Hexagonal CrNiSb from first principles

The starting structure is that of CrNiAs (P-62m), with As replaced by Sb.

VASP relaxed the cell in PBEsol, with PBE PAW potentials (Cr_pv, Ni, Sb), a 500 eV cutoff, Gaussian smearing of 0.1 eV. A copy was also relaxed with the machine-learned potential PET-OMat-S.

Computing times, on virtual CPUs of a shared server
Method | k-points | One run
PBEsol (VASP) | 6×6×9 | 3.1 min on 8 CPUs
PET-OMat-S | n/a | under 1 s on 1 CPU
One run is the wall time to compute the 9-atom cell from scratch, at fixed geometry with those k-points, plus any analysis of its bands, orbitals and charges, which differs between methods.

The density of states is a broadened average over interpolated bands, and can be 20% or more from the value at the Fermi level itself. The spins were started parallel, and another order may lie lower.

Property | Method and value
Formation energy (eV/atom) | PBEsol gives 0.070, PET-OMat-S gives 0.071
Spin moment per atom (μB) | PBEsol gives 1.04
Volume per atom (Å³) | PBEsol gives 15.49, PET-OMat-S gives 16.29
Bulk modulus (GPa) | PET-OMat-S gives 87
Density of states at E_F (states/eV per atom) | PBEsol gives 0.45

It has no band gap in PBEsol, and the states at the Fermi level are mainly Cr d and Ni d.

At 0 K, PET-OMat-S finds a vibration that is very soft or unstable. In PBEsol it is unstable against its elements.

Hexagonal, P-62m (No. 189), with a = 6.445 Å, c = 3.876 Å
Cr 3g (0, 0.5819, 1/2)
Ni 3f (0, 0.2471, 0)
Sb 2c (1/3, 2/3, 0), 1b (0, 0, 1/2)